Relaxed structures: La2Ni3IrGe4

In La2Ni3IrGe4, one Ni atom in 12 (5-fold site) was replaced by Mn or Co. All runs used one cell of 40 atoms, in which the atoms and the lattice relaxed.

La2Ni3IrGe4 (P-4m2), spin-polarized, relaxed in PBEsol:
{"group": "P-4m2", "cell": {"a": 4.145, "c": 9.889}, "sites": [["Ge", "1c", 0.5, 0.5, 0.5], ["Ge", "1d", 0, 0, 0.5], ["Ge", "2g", 0, 0.5, 0.865], ["Ir", "1b", 0.5, 0.5, 0], ["La", "2g", 0, 0.5, 0.2571], ["Ni", "1a", 0, 0, 0], ["Ni", "2g", 0, 0.5, 0.6221]]}

La2Ni3IrGe4 (P-4m2), spin-polarized, relaxed in r2SCAN (doubtful):
{"group": "P-4m2", "cell": {"a": 4.181, "c": 9.96}, "sites": [["Ge", "1c", 0.5, 0.5, 0.5], ["Ge", "1d", 0, 0, 0.5], ["Ge", "2g", 0, 0.5, 0.8661], ["Ir", "1b", 0.5, 0.5, 0], ["La", "2g", 0, 0.5, 0.2574], ["Ni", "1a", 0, 0, 0], ["Ni", "2g", 0, 0.5, 0.6208]]}

Mn substituting for Ni (5-fold site) in La2Ni3IrGe4 (P-4m2), 1 in 12, spin-polarized, relaxed in PBEsol:
40
Lattice="0 8.3136 0 -8.3124 0 0 4.1562 4.1568 9.8894" pbc="T T T"
Ni -4.156 0.006 0.015
Ni -4.156 4.151 0.015
Ir -6.239 6.235 0.017
Ir -2.074 6.235 0.017
Ge -6.243 4.149 1.332
Ge -2.069 4.149 1.332
Ge -6.243 8.321 1.332
Ge -2.069 8.321 1.332
La -4.156 2.078 2.533
La 0 2.078 2.535
La -4.156 6.235 2.547
La 0 6.235 2.533
Ni -6.222 4.168 3.73
Ni -2.09 4.168 3.73
Ni -6.222 8.302 3.73
Ni -2.09 8.302 3.73
Ge -6.202 2.078 4.919
Ge -2.11 2.078 4.919
Ge 0 4.187 4.921
Ge 0 8.283 4.921
Ge -4.156 4.148 4.953
Ge -2.069 6.235 4.952
Ge 2.069 6.235 4.952
Ge -4.156 8.323 4.953
Ni -4.156 6.235 6.141
Ni 0 6.235 6.166
Ni -4.156 10.392 6.17
Mn 0 10.392 6.156
La -2.084 4.16 7.349
La 2.084 4.16 7.349
La -2.084 8.311 7.349
La 2.084 8.311 7.349
Ge -4.156 6.235 8.543
Ge 0 6.235 8.564
Ge -4.156 10.392 8.57
Ge 0 10.392 8.586
Ni 4.156 4.16 9.888
Ir -2.079 6.235 9.886
Ir 2.079 6.235 9.886
Ni 4.156 8.31 9.888

Mn substituting for Ni (5-fold site) in La2Ni3IrGe4 (P-4m2), 1 in 12, spin-polarized, relaxed in r2SCAN (doubtful):
40
Lattice="0 8.3984 0 -8.3995 0 0 4.1998 4.1992 9.9761" pbc="T T T"
Ni 0 0.009 0.001
Ir -6.306 2.1 0.002
Ir -2.093 2.1 0.002
Ni -4.2 4.195 0.013
Ni 0 4.191 0.001
Ir -6.308 6.299 0.016
Ir -2.092 6.299 0.016
Ni -4.2 8.403 0.013
Ge -6.306 4.195 1.339
Ge -2.094 4.195 1.339
Ge -6.306 8.403 1.339
Ge -2.094 8.403 1.339
La -4.2 2.1 2.516
La 0 6.299 2.518
La 0 2.1 2.56
La -4.2 6.299 2.568
Ni -6.287 4.211 3.784
Ni -2.113 4.211 3.784
Ni -6.287 8.386 3.784
Ni -2.113 8.386 3.784
Ge -6.204 2.1 4.948
Ge -2.195 2.1 4.948
Ge 0 4.293 4.948
Ge 0 8.304 4.948
Ge -4.2 4.185 4.993
Ge -2.084 6.299 4.992
Ge 2.084 6.299 4.992
Ge -4.2 8.413 4.993
Mn 0 10.498 6.143
Ni -4.2 6.299 6.175
Ni 0 6.299 6.229
Ni -4.2 10.498 6.228
La -2.115 4.216 7.427
La 2.115 4.216 7.427
La -2.115 8.382 7.427
La 2.115 8.382 7.427
Ge -4.2 6.299 8.633
Ge 0 6.299 8.659
Ge -4.2 10.498 8.657
Ge 0 10.498 8.705

Co substituting for Ni (5-fold site) in La2Ni3IrGe4 (P-4m2), 1 in 12, spin-polarized, relaxed in PBEsol:
40
Lattice="0 8.2909 0 -8.289 0 0 4.1445 4.1454 9.8818" pbc="T T T"
Ni -4.144 4.146 0.003
Ni 0 4.147 0.001
Ir -6.21 6.218 0
Ir -2.079 6.218 0
Ni -4.144 8.29 0.003
Ni 0 8.29 0.001
Ge -6.218 4.144 1.332
Ge -2.071 4.144 1.332
Ge -6.218 8.293 1.332
Ge -2.071 8.293 1.332
La 0 2.073 2.541
La -4.144 6.218 2.549
La -4.144 2.073 2.56
La 0 6.218 2.556
Ni -6.213 4.148 3.73
Ni -2.076 4.148 3.73
Ni -6.213 8.288 3.73
Ni -2.076 8.288 3.73
Ge -4.144 4.143 4.946
Ge 0 4.125 4.944
Ge -2.07 6.218 4.945
Ge 2.07 6.218 4.945
Ge -4.144 8.294 4.946
Ge 0 8.312 4.944
Ge -2.051 10.364 4.943
Ge 2.051 10.364 4.943
Ni -4.144 6.218 6.148
Ni 0 6.218 6.143
Ni -4.144 10.364 6.148
Co 0 10.364 6.154
La -2.068 4.138 7.334
La 2.068 4.138 7.334
La -2.068 8.298 7.334
La 2.068 8.298 7.334
Ge -4.144 6.218 8.546
Ge 0 6.218 8.544
Ge 0 10.364 8.52
Ge -4.144 10.364 8.554
Ir -2.068 6.218 9.88
Ir 2.068 6.218 9.88
